Crystal record: TiMnAl (Amm2)

The starting structure is Materials Project mp-1216913.

Method
VASP relaxed the atoms and the lattice in PBE, with PBE PAW potentials (Al, Ti_pv, Mn_pv), a 520 eV cutoff, Gaussian smearing of 0.1 eV and 3×6×6 k-points along the computed cell's own vectors. The spins are collinear and spin–orbit coupling is left out, so no moment has an orbital part. An atom's moment is the part within a sphere round it, so the atoms' moments needn't add up to the cell's. In a test, such moments on V to Ni lay typically 0.2 to 0.4 μB from measured ordered moments. In a test, a search of spin orders like the one below ended with antiparallel spins for three in four known antiferromagnets, and with parallel ones for seven in eight ferromagnets.

Computing times, on virtual CPUs of a shared server
Method | k-points | Work | Runs | Total CPU time
PBE (VASP) | 3×6×6 | 1 cell of 12 atoms, relaxed | 7 | 6.6 h
A total includes any relaxation, mostly from another method's geometry, and further runs for band edges, spin states, other properties or references, whose cells and meshes can differ.

The PBE formation energy is against the pure elements, each relaxed by the same method, and has no fitted corrections. In a test on known compounds, such values lay typically 0.05 eV per atom from measured enthalpies, and over 0.18 in one case of ten. It doesn't show whether the crystal is stable against other compounds.

Results
Property | Method and value
Net spin moment of the 12-atom cell | PBE gives 1.21 μB
Formation energy | PBE gives −0.295 eV/atom
Volume | PBE gives 14.25 Å³ per atom

In PBE the state given has parallel spins, and no gap or one of under 0.1 eV. Its spins started with sizes of 4 μB on Mn. The crystal was first relaxed from a start with parallel spins, and two other patterns of signs were then tried at that geometry. The first state is the one given. The nearest other had antiparallel spins that cancel, and lay within 1 meV per atom of Mn of it, above or below. So small a difference leaves the true order open. The relaxation kept the symmetry of the atoms and their starting spins. Any distortions of under 0.02 Å were then averaged out.

Structure
The crystal is orthorhombic (Amm2). Its 12-atom cell in POSCAR format:
TiMnAl
1.0
8.1236 0 0
0 2.4801 4.2432
0 -2.4801 4.2432
Al Ti Mn
4 4 4
Direct
0.2399 0.9929 0.9929
0.7601 0.9929 0.9929
0.5 0.8354 0.346
0.5 0.346 0.8354
0.3019 0.3358 0.3358
0.1752 0.6707 0.6707
0.8248 0.6707 0.6707
0.6981 0.3358 0.3358
0.5 0.8354 0.8354
0 0.1757 0.6355
0 0.6355 0.1757
0 0.1724 0.1724

Spin moments in μB, in the same order of atoms:
PBE: 0.00 0.00 −0.01 −0.01 −0.12 −0.06 −0.06 −0.12 1.68 −0.04 −0.04 0.08